Relaxed structures: RbAgH2I4

In RbAgH2I4, every Ag atom was replaced by Li, Na, K or Au. Each began in the structure of RbAgH2I4, and the atoms and the lattice relaxed within its symmetry.

RbAgH2I4 (I222), relaxed in LDA (VASP):
{"group": "I222", "cell": {"a": 6.514, "b": 8.456, "c": 8.853}, "sites": [["Ag", "2c", 0, 0, 0.5], ["H", "4j", 0, 0.5, 0.1724], ["I", "8k", 0.2178, 0.3473, 0.817], ["Rb", "2a", 0, 0, 0]]}

RbAgH2I4 (I222), relaxed in vdW-DF3-opt2 (Quantum ESPRESSO):
{"group": "I222", "cell": {"a": 6.719, "b": 8.685, "c": 9.036}, "sites": [["Ag", "2c", 0, 0, 0.5], ["H", "4j", 0, 0.5, 0.1745], ["I", "8k", 0.2134, 0.3506, 0.815], ["Rb", "2a", 0, 0, 0]]}

RbAgH2I4 (I222), relaxed in r2SCAN+D4 (our DFT code):
{"group": "I222", "cell": {"a": 6.743, "b": 8.714, "c": 9.188}, "sites": [["Ag", "2c", 0, 0, 0.5], ["H", "4j", 0, 0.5, 0.1739], ["I", "8k", 0.2131, 0.3539, 0.816], ["Rb", "2a", 0, 0, 0]]}

RbAgH2I4 (I222), relaxed in HISS (our DFT code):
{"group": "I222", "cell": {"a": 6.716, "b": 8.874, "c": 9.475}, "sites": [["Ag", "2c", 0, 0, 0.5], ["H", "4j", 0, 0.5, 0.1741], ["I", "8k", 0.2129, 0.3583, 0.8176], ["Rb", "2a", 0, 0, 0]]}

RbAgH2I4 (I222), relaxed in HSE06 (our DFT code):
{"group": "I222", "cell": {"a": 6.729, "b": 9.034, "c": 9.571}, "sites": [["Ag", "2c", 0, 0, 0.5], ["H", "4j", 0, 0.5, 0.1732], ["I", "8k", 0.2141, 0.3606, 0.8183], ["Rb", "2a", 0, 0, 0]]}

RbAgH2I4 (I222), relaxed in optB88-vdW (CP2K):
{"group": "I222", "cell": {"a": 6.869, "b": 8.748, "c": 9.093}, "sites": [["Ag", "2c", 0, 0, 0.5], ["H", "4j", 0, 0.5, 0.1775], ["I", "8k", 0.2106, 0.3512, 0.8118], ["Rb", "2a", 0, 0, 0]]}

RbLiH2I4 (I222), relaxed in PBEsol (our DFT code):
{"group": "I222", "cell": {"a": 6.643, "b": 8.591, "c": 9.249}, "sites": [["H", "4j", 0, 0.5, 0.1696], ["I", "8k", 0.2204, 0.3559, 0.8205], ["Li", "2c", 0, 0, 0.5], ["Rb", "2a", 0, 0, 0]]}

RbLiH2I4 (I222), relaxed in LDA (VASP):
{"group": "I222", "cell": {"a": 6.577, "b": 8.322, "c": 8.897}, "sites": [["H", "4j", 0, 0.5, 0.1701], ["I", "8k", 0.2215, 0.3508, 0.8191], ["Li", "2c", 0, 0, 0.5], ["Rb", "2a", 0, 0, 0]]}

RbLiH2I4 (I222), relaxed in HISS (our DFT code):
{"group": "I222", "cell": {"a": 6.684, "b": 8.796, "c": 9.483}, "sites": [["H", "4j", 0, 0.5, 0.1699], ["I", "8k", 0.2189, 0.3618, 0.8219], ["Li", "2c", 0, 0, 0.5], ["Rb", "2a", 0, 0, 0]]}

RbLiH2I4 (I222), relaxed in HSE06 (our DFT code):
{"group": "I222", "cell": {"a": 6.705, "b": 8.947, "c": 9.568}, "sites": [["H", "4j", 0, 0.5, 0.1694], ["I", "8k", 0.2199, 0.3638, 0.8223], ["Li", "2c", 0, 0, 0.5], ["Rb", "2a", 0, 0, 0]]}

RbLiH2I4 (I222), relaxed in optB88-vdW (CP2K):
{"group": "I222", "cell": {"a": 6.76, "b": 8.684, "c": 9.231}, "sites": [["H", "4j", 0, 0.5, 0.1702], ["I", "8k", 0.2194, 0.3549, 0.8187], ["Li", "2c", 0, 0, 0.5], ["Rb", "2a", 0, 0, 0]]}

RbNaH2I4 (I222), relaxed in PBEsol (our DFT code):
{"group": "I222", "cell": {"a": 7.236, "b": 8.413, "c": 9.049}, "sites": [["H", "4j", 0, 0.5, 0.1956], ["I", "8k", 0.1972, 0.3484, 0.7968], ["Na", "2c", 0, 0, 0.5], ["Rb", "2a", 0, 0, 0]]}

RbNaH2I4 (I222), relaxed in LDA (VASP):
{"group": "I222", "cell": {"a": 7.16, "b": 8.182, "c": 8.638}, "sites": [["H", "4j", 0, 0.5, 0.1963], ["I", "8k", 0.1975, 0.3432, 0.7954], ["Na", "2c", 0, 0, 0.5], ["Rb", "2a", 0, 0, 0]]}

RbNaH2I4 (I222), relaxed in HISS (our DFT code):
{"group": "I222", "cell": {"a": 7.273, "b": 8.608, "c": 9.314}, "sites": [["H", "4j", 0, 0.5, 0.1939], ["I", "8k", 0.1971, 0.3552, 0.7996], ["Na", "2c", 0, 0, 0.5], ["Rb", "2a", 0, 0, 0]]}

RbNaH2I4 (I222), relaxed in HSE06 (our DFT code):
{"group": "I222", "cell": {"a": 7.274, "b": 8.768, "c": 9.437}, "sites": [["H", "4j", 0, 0.5, 0.1926], ["I", "8k", 0.1988, 0.3578, 0.8007], ["Na", "2c", 0, 0, 0.5], ["Rb", "2a", 0, 0, 0]]}

RbNaH2I4 (I222), relaxed in optB88-vdW (CP2K):
{"group": "I222", "cell": {"a": 7.373, "b": 8.514, "c": 8.934}, "sites": [["H", "4j", 0, 0.5, 0.1964], ["I", "8k", 0.1954, 0.3474, 0.7947], ["Na", "2c", 0, 0, 0.5], ["Rb", "2a", 0, 0, 0]]}

RbKH2I4 (started in I222), relaxed in PBEsol (our DFT code):
{"group": "I422", "cell": {"a": 7.965, "c": 8.87}, "sites": [["H", "4d", 0, 0.5, 0.25], ["I", "8j", 0.1698, 0.3302, 0.75], ["K", "2b", 0, 0, 0.5], ["Rb", "2a", 0, 0, 0]]}

RbKH2I4 (I222), relaxed in LDA (VASP):
{"group": "I222", "cell": {"a": 7.813, "b": 7.816, "c": 8.461}, "sites": [["H", "4j", 0, 0.5, 0.25], ["I", "8k", 0.1726, 0.3275, 0.75], ["K", "2c", 0, 0, 0.5], ["Rb", "2a", 0, 0, 0]]}

RbKH2I4 (I222), relaxed in HISS (our DFT code):
{"group": "I222", "cell": {"a": 8.079, "b": 8.084, "c": 9.064}, "sites": [["H", "4j", 0, 0.5, 0.2499], ["I", "8k", 0.1661, 0.334, 0.7501], ["K", "2c", 0, 0, 0.5], ["Rb", "2a", 0, 0, 0]]}

RbKH2I4 (I222), relaxed in HSE06 (our DFT code):
{"group": "I222", "cell": {"a": 8.151, "b": 8.162, "c": 9.122}, "sites": [["H", "4j", 0, 0.5, 0.2497], ["I", "8k", 0.1655, 0.3348, 0.7503], ["K", "2c", 0, 0, 0.5], ["Rb", "2a", 0, 0, 0]]}

RbKH2I4 (started in I222), relaxed in optB88-vdW (CP2K):
{"group": "I422", "cell": {"a": 8.106, "c": 8.689}, "sites": [["H", "4d", 0, 0.5, 0.25], ["I", "8j", 0.1689, 0.3311, 0.75], ["K", "2b", 0, 0, 0.5], ["Rb", "2a", 0, 0, 0]]}

RbAuH2I4 (I222), unstable to distortion according to a learned potential, relaxed in PBEsol (our DFT code):
{"group": "I222", "cell": {"a": 6.462, "b": 8.746, "c": 9.246}, "sites": [["Au", "2c", 0, 0, 0.5], ["H", "4j", 0, 0.5, 0.1701], ["I", "8k", 0.22, 0.352, 0.821], ["Rb", "2a", 0, 0, 0]]}

RbAuH2I4 (I222), unstable to distortion according to a learned potential, relaxed in LDA (VASP):
{"group": "I222", "cell": {"a": 6.429, "b": 8.505, "c": 8.845}, "sites": [["Au", "2c", 0, 0, 0.5], ["H", "4j", 0, 0.5, 0.1722], ["I", "8k", 0.2192, 0.3467, 0.8181], ["Rb", "2a", 0, 0, 0]]}

RbAuH2I4 (I222), unstable to distortion according to a learned potential, relaxed in vdW-DF3-opt2 (Quantum ESPRESSO):
{"group": "I222", "cell": {"a": 6.613, "b": 8.725, "c": 9.028}, "sites": [["Au", "2c", 0, 0, 0.5], ["H", "4j", 0, 0.5, 0.1731], ["I", "8k", 0.2157, 0.3502, 0.8172], ["Rb", "2a", 0, 0, 0]]}

RbAuH2I4 (I222), unstable to distortion according to a learned potential, relaxed in r2SCAN+D4 (our DFT code):
{"group": "I222", "cell": {"a": 6.609, "b": 8.756, "c": 9.216}, "sites": [["Au", "2c", 0, 0, 0.5], ["H", "4j", 0, 0.5, 0.1713], ["I", "8k", 0.2166, 0.3537, 0.8192], ["Rb", "2a", 0, 0, 0]]}

RbAuH2I4 (I222), unstable to distortion according to a learned potential, relaxed in HISS (our DFT code):
{"group": "I222", "cell": {"a": 6.548, "b": 8.934, "c": 9.514}, "sites": [["Au", "2c", 0, 0, 0.5], ["H", "4j", 0, 0.5, 0.1702], ["I", "8k", 0.2172, 0.358, 0.8221], ["Rb", "2a", 0, 0, 0]]}

RbAuH2I4 (I222), unstable to distortion according to a learned potential, relaxed in HSE06 (our DFT code):
{"group": "I222", "cell": {"a": 6.578, "b": 9.074, "c": 9.609}, "sites": [["Au", "2c", 0, 0, 0.5], ["H", "4j", 0, 0.5, 0.1698], ["I", "8k", 0.2182, 0.3602, 0.8224], ["Rb", "2a", 0, 0, 0]]}

RbAuH2I4 (I222), unstable to distortion according to a learned potential, relaxed in optB88-vdW (CP2K):
{"group": "I222", "cell": {"a": 6.743, "b": 8.809, "c": 9.088}, "sites": [["Au", "2c", 0, 0, 0.5], ["H", "4j", 0, 0.5, 0.1751], ["I", "8k", 0.2136, 0.351, 0.8149], ["Rb", "2a", 0, 0, 0]]}

RbAuH2I4 (I222), held on the lattice of RbAgH2I4, relaxed in r2SCAN (our DFT code):
{"group": "I222", "cell": {"a": 6.755, "b": 8.821, "c": 9.367}, "sites": [["Au", "2c", 0, 0, 0.5], ["H", "4j", 0, 0.5, 0.1699], ["I", "8k", 0.2172, 0.3582, 0.8207], ["Rb", "2a", 0, 0, 0]]}

RbAuH2I4 (I222), held on the lattice of RbAgH2I4, relaxed in PBEsol (our DFT code):
{"group": "I222", "cell": {"a": 6.568, "b": 8.716, "c": 9.229}, "sites": [["Au", "2c", 0, 0, 0.5], ["H", "4j", 0, 0.5, 0.17], ["I", "8k", 0.2199, 0.3539, 0.821], ["Rb", "2a", 0, 0, 0]]}

RbAuH2I4 (I222), held on the lattice of RbAgH2I4, relaxed in LDA (VASP):
{"group": "I222", "cell": {"a": 6.514, "b": 8.456, "c": 8.852}, "sites": [["Au", "2c", 0, 0, 0.5], ["H", "4j", 0, 0.5, 0.172], ["I", "8k", 0.2194, 0.3479, 0.8182], ["Rb", "2a", 0, 0, 0]]}

RbAuH2I4 (I222), held on the lattice of RbAgH2I4, relaxed in HISS (our DFT code):
{"group": "I222", "cell": {"a": 6.715, "b": 8.878, "c": 9.476}, "sites": [["Au", "2c", 0, 0, 0.5], ["H", "4j", 0, 0.5, 0.1702], ["I", "8k", 0.2169, 0.3607, 0.8217], ["Rb", "2a", 0, 0, 0]]}

RbAuH2I4 (I222), held on the lattice of RbAgH2I4, relaxed in HSE06 (our DFT code):
{"group": "I222", "cell": {"a": 6.729, "b": 9.04, "c": 9.57}, "sites": [["Au", "2c", 0, 0, 0.5], ["H", "4j", 0, 0.5, 0.1696], ["I", "8k", 0.2179, 0.3629, 0.8222], ["Rb", "2a", 0, 0, 0]]}

RbAuH2I4 (I222), held on the lattice of RbAgH2I4, relaxed in optB88-vdW (CP2K):
{"group": "I222", "cell": {"a": 6.869, "b": 8.747, "c": 9.09}, "sites": [["Au", "2c", 0, 0, 0.5], ["H", "4j", 0, 0.5, 0.1751], ["I", "8k", 0.2137, 0.3527, 0.8148], ["Rb", "2a", 0, 0, 0]]}
